Relaxed structures: Hg15BiO16

A second Bi atom was put on Hg sites at different distances from the first, in Bi-doped HgO. All runs used one cell of 32 atoms, in which the atoms and the lattice relaxed.

Hg15BiO16 (Cm), relaxed in r2SCAN+D3(BJ):
{"group": "Cm", "cell": {"a": 13.555, "b": 10.87, "c": 9.487, "beta": 132.09}, "sites": [["Bi", "2a", 0.3875, 0.5, 0.6397], ["Hg", "2a", 0.1203, 0.5, 0.6299], ["Hg", "2a", 0.1313, 0.5, 0.1398], ["Hg", "2a", 0.1344, 0, 0.1248], ["Hg", "2a", 0.1443, 0, 0.6347], ["Hg", "2a", 0.3815, 0, 0.6309], ["Hg", "2a", 0.3822, 0.5, 0.1344], ["Hg", "2a", 0.3822, 0, 0.1295], ["Hg", "4b", 0.1101, 0.2482, 0.3656], ["Hg", "4b", 0.1227, 0.2466, 0.8684], ["Hg", "4b", 0.3603, 0.2482, 0.3625], ["Hg", "4b", 0.3735, 0.2567, 0.8725], ["O", "2a", 0.0826, 0.5, 0.8051], ["O", "2a", 0.1137, 0, 0.8151], ["O", "2a", 0.1655, 0.5, 0.4671], ["O", "2a", 0.1811, 0, 0.4585], ["O", "2a", 0.3353, 0.5, 0.3328], ["O", "2a", 0.3394, 0, 0.2998], ["O", "2a", 0.4279, 0, 0.9623], ["O", "2a", 0.4292, 0.5, 0.9146], ["O", "4b", 0.0632, 0.2488, 0.53], ["O", "4b", 0.1571, 0.2448, 0.2012], ["O", "4b", 0.3246, 0.2614, 0.0342], ["O", "4b", 0.4193, 0.2788, 0.7061]]}

Hg15BiO16 (Cm), relaxed in rVV10:
{"group": "Cm", "cell": {"a": 13.835, "b": 10.968, "c": 9.634, "beta": 131.89}, "sites": [["Bi", "2a", 0.3882, 0.5, 0.6409], ["Hg", "2a", 0.1196, 0.5, 0.6263], ["Hg", "2a", 0.1305, 0.5, 0.1393], ["Hg", "2a", 0.1345, 0, 0.1276], ["Hg", "2a", 0.1427, 0, 0.6331], ["Hg", "2a", 0.376, 0.5, 0.1279], ["Hg", "2a", 0.3804, 0, 0.1272], ["Hg", "2a", 0.3805, 0, 0.6294], ["Hg", "4b", 0.1122, 0.2487, 0.367], ["Hg", "4b", 0.1226, 0.2493, 0.8688], ["Hg", "4b", 0.362, 0.2479, 0.3636], ["Hg", "4b", 0.3744, 0.256, 0.874], ["O", "2a", 0.0815, 0.5, 0.8032], ["O", "2a", 0.1135, 0, 0.8164], ["O", "2a", 0.1663, 0.5, 0.4638], ["O", "2a", 0.18, 0, 0.4561], ["O", "2a", 0.3353, 0.5, 0.3351], ["O", "2a", 0.3397, 0, 0.3006], ["O", "2a", 0.4262, 0, 0.9592], ["O", "2a", 0.4292, 0.5, 0.9204], ["O", "4b", 0.0655, 0.2492, 0.5334], ["O", "4b", 0.1577, 0.2452, 0.1992], ["O", "4b", 0.3253, 0.2701, 0.0377], ["O", "4b", 0.4183, 0.2772, 0.703]]}

Hg7BiO8 (Cm), close pair, relaxed in r2SCAN+D3(BJ):
{"group": "Cm", "cell": {"a": 13.58, "b": 10.737, "c": 9.478, "beta": 129.13}, "sites": [["Bi", "2a", 0.1366, 0, 0.1758], ["Bi", "2a", 0.4068, 0.5, 0.6759], ["Hg", "2a", 0.1025, 0, 0.6014], ["Hg", "2a", 0.1249, 0.5, 0.6153], ["Hg", "2a", 0.1307, 0.5, 0.1317], ["Hg", "2a", 0.3446, 0.5, 0.0687], ["Hg", "2a", 0.3799, 0, 0.1347], ["Hg", "2a", 0.4051, 0, 0.6528], ["Hg", "4b", 0.1156, 0.256, 0.3695], ["Hg", "4b", 0.1244, 0.2368, 0.8599], ["Hg", "4b", 0.3627, 0.2462, 0.3594], ["Hg", "4b", 0.3729, 0.2407, 0.8659], ["O", "2a", 0.097, 0.5, 0.8069], ["O", "2a", 0.1119, 0, 0.9292], ["O", "2a", 0.1794, 0.5, 0.4575], ["O", "2a", 0.2175, 0, 0.4859], ["O", "2a", 0.3198, 0.5, 0.2612], ["O", "2a", 0.3343, 0, 0.3025], ["O", "2a", 0.3794, 0.5, 0.8842], ["O", "2a", 0.4392, 0, 0.9829], ["O", "4b", 0.0558, 0.2658, 0.5178], ["O", "4b", 0.1674, 0.2261, 0.2102], ["O", "4b", 0.3189, 0.243, 0.023], ["O", "4b", 0.4275, 0.2759, 0.7113]]}

Hg7BiO8 (Cm), close pair, relaxed in rVV10:
{"group": "Cm", "cell": {"a": 14.054, "b": 10.766, "c": 9.6, "beta": 131.1}, "sites": [["Bi", "2a", 0.1438, 0, 0.1508], ["Bi", "2a", 0.3879, 0.5, 0.6554], ["Hg", "2a", 0.1179, 0.5, 0.6214], ["Hg", "2a", 0.1194, 0, 0.6244], ["Hg", "2a", 0.1346, 0.5, 0.1358], ["Hg", "2a", 0.3616, 0.5, 0.0957], ["Hg", "2a", 0.3852, 0, 0.6378], ["Hg", "2a", 0.389, 0, 0.1318], ["Hg", "4b", 0.1175, 0.2499, 0.8636], ["Hg", "4b", 0.1201, 0.2451, 0.3712], ["Hg", "4b", 0.3653, 0.2448, 0.8655], ["Hg", "4b", 0.3689, 0.2532, 0.3625], ["O", "2a", 0.0823, 0.5, 0.8019], ["O", "2a", 0.1148, 0, 0.8891], ["O", "2a", 0.1674, 0.5, 0.4611], ["O", "2a", 0.1901, 0, 0.4578], ["O", "2a", 0.3318, 0.5, 0.2967], ["O", "2a", 0.3534, 0, 0.3098], ["O", "2a", 0.4019, 0.5, 0.9009], ["O", "2a", 0.4364, 0, 0.9667], ["O", "4b", 0.07, 0.2303, 0.536], ["O", "4b", 0.1666, 0.2282, 0.1999], ["O", "4b", 0.3193, 0.2644, 0.0344], ["O", "4b", 0.4135, 0.273, 0.6983]]}

Hg7BiO8 (P1), middle pair, relaxed in r2SCAN+D3(BJ):
32
Lattice="-6.7672 5.2642 0.1428 6.9868 5.5391 -0.144 0.2524 5.398 -7.3343" pbc="T T T"
O -0.908 9.344 -7.015
O 5.717 9.513 -6.929
Hg -0.744 6.567 -6.468
Hg 2.706 6.797 -6.371
Hg 2.74 12.093 -6.43
Hg -0.674 12.023 -6.286
O 2.805 9.541 -5.889
O -4.151 9.103 -5.475
O -2.436 6.287 -5.272
O -2.336 12.152 -5.121
Bi 4.714 9.569 -4.859
Hg 1.166 9.382 -4.685
Hg -2.344 9.154 -4.608
Hg 1.138 4.424 -4.328
O 1.272 12.089 -4.013
O 1.562 6.967 -3.924
O -0.587 9.056 -3.623
O -0.482 5.076 -3.241
O 3.365 9.668 -3.041
Hg -3.987 6.73 -2.761
Hg 3.231 6.854 -2.818
Hg -0.26 11.953 -2.718
Bi -0.185 7.07 -2.38
O 2.257 4.068 -2.061
O 4.891 6.675 -1.66
O -2.279 6.926 -1.687
Hg -2.498 4.082 -1.212
Hg 3.956 4.086 -0.926
Hg 0.621 3.935 -0.801
Hg 1.337 9.553 -0.758
O 0.758 1.453 -0.158
O 0.723 6.503 -0.136

Hg7BiO8 (P1), middle pair, relaxed in rVV10:
32
Lattice="-6.9111 5.3307 0.1914 7.107 5.5733 -0.2162 0.3054 5.4628 -7.4396" pbc="T T T"
O -0.818 9.395 -7.062
O 5.935 9.618 -6.996
Hg -0.726 6.679 -6.564
Hg 2.787 12.291 -6.604
Hg 2.794 6.878 -6.488
Hg -0.684 12.171 -6.438
O 2.793 9.719 -6.033
O -4.193 9.23 -5.592
O -2.459 6.445 -5.308
O -2.341 12.384 -5.182
Bi 4.76 9.7 -4.954
Hg 1.16 9.53 -4.753
Hg -2.365 9.291 -4.657
Hg 1.182 4.366 -4.424
O 1.563 7.005 -4.064
O 1.28 12.31 -4.105
O -0.596 9.251 -3.598
O -0.47 4.967 -3.26
O 3.403 9.745 -3.063
Hg 3.264 6.883 -2.927
Hg -0.294 12.09 -2.792
Hg -4.057 6.81 -2.73
Bi -0.212 7.072 -2.474
O 2.392 4.082 -2.13
O 4.966 6.677 -1.755
O -2.301 6.938 -1.615
Hg -2.52 4.092 -1.155
Hg 4.126 4.118 -0.966
Hg 0.712 3.934 -0.813
Hg 1.323 9.609 -0.824
O 0.668 6.535 -0.268
O 0.771 1.391 -0.219

Hg7BiO8 (Cm), far pair, relaxed in r2SCAN+D3(BJ):
{"group": "Cm", "cell": {"a": 13.587, "b": 10.697, "c": 9.51, "beta": 130.37}, "sites": [["Bi", "2a", 0.3506, 0.5, 0.0854], ["Bi", "2a", 0.4024, 0.5, 0.65], ["Hg", "2a", 0.1124, 0.5, 0.6163], ["Hg", "2a", 0.1335, 0.5, 0.1522], ["Hg", "2a", 0.1354, 0, 0.136], ["Hg", "2a", 0.1676, 0, 0.6357], ["Hg", "2a", 0.368, 0, 0.6516], ["Hg", "2a", 0.3861, 0, 0.1516], ["Hg", "4b", 0.117, 0.2445, 0.3809], ["Hg", "4b", 0.133, 0.2429, 0.8711], ["Hg", "4b", 0.3656, 0.2468, 0.3781], ["Hg", "4b", 0.388, 0.251, 0.8846], ["O", "2a", 0.0456, 0, 0.2928], ["O", "2a", 0.0675, 0.5, 0.7819], ["O", "2a", 0.1152, 0, 0.8063], ["O", "2a", 0.1761, 0.5, 0.4761], ["O", "2a", 0.3257, 0.5, 0.2871], ["O", "2a", 0.3379, 0, 0.3128], ["O", "2a", 0.4357, 0.5, 0.9024], ["O", "2a", 0.4388, 0, 0.9964], ["O", "4b", 0.0627, 0.2434, 0.5378], ["O", "4b", 0.1676, 0.2436, 0.2199], ["O", "4b", 0.3319, 0.2691, 0.04], ["O", "4b", 0.4348, 0.2786, 0.7201]]}

Hg7BiO8 (Cm), far pair, relaxed in rVV10:
{"group": "Cm", "cell": {"a": 13.82, "b": 10.89, "c": 9.645, "beta": 130.4}, "sites": [["Bi", "2a", 0.3525, 0.5, 0.0914], ["Bi", "2a", 0.4021, 0.5, 0.6517], ["Hg", "2a", 0.1155, 0.5, 0.6194], ["Hg", "2a", 0.133, 0.5, 0.1522], ["Hg", "2a", 0.1354, 0, 0.1396], ["Hg", "2a", 0.1583, 0, 0.6235], ["Hg", "2a", 0.3694, 0, 0.6521], ["Hg", "2a", 0.3826, 0, 0.1449], ["Hg", "4b", 0.1174, 0.2484, 0.3789], ["Hg", "4b", 0.1319, 0.2436, 0.8701], ["Hg", "4b", 0.3659, 0.2453, 0.3764], ["Hg", "4b", 0.3868, 0.2492, 0.8833], ["O", "2a", 0.0498, 0, 0.3019], ["O", "2a", 0.0759, 0.5, 0.7929], ["O", "2a", 0.1183, 0, 0.8114], ["O", "2a", 0.1772, 0.5, 0.4747], ["O", "2a", 0.3279, 0.5, 0.2973], ["O", "2a", 0.3392, 0, 0.3133], ["O", "2a", 0.4332, 0.5, 0.9064], ["O", "2a", 0.4361, 0, 0.9888], ["O", "4b", 0.0646, 0.2467, 0.539], ["O", "4b", 0.166, 0.2441, 0.2139], ["O", "4b", 0.3324, 0.2707, 0.0425], ["O", "4b", 0.4319, 0.2787, 0.715]]}
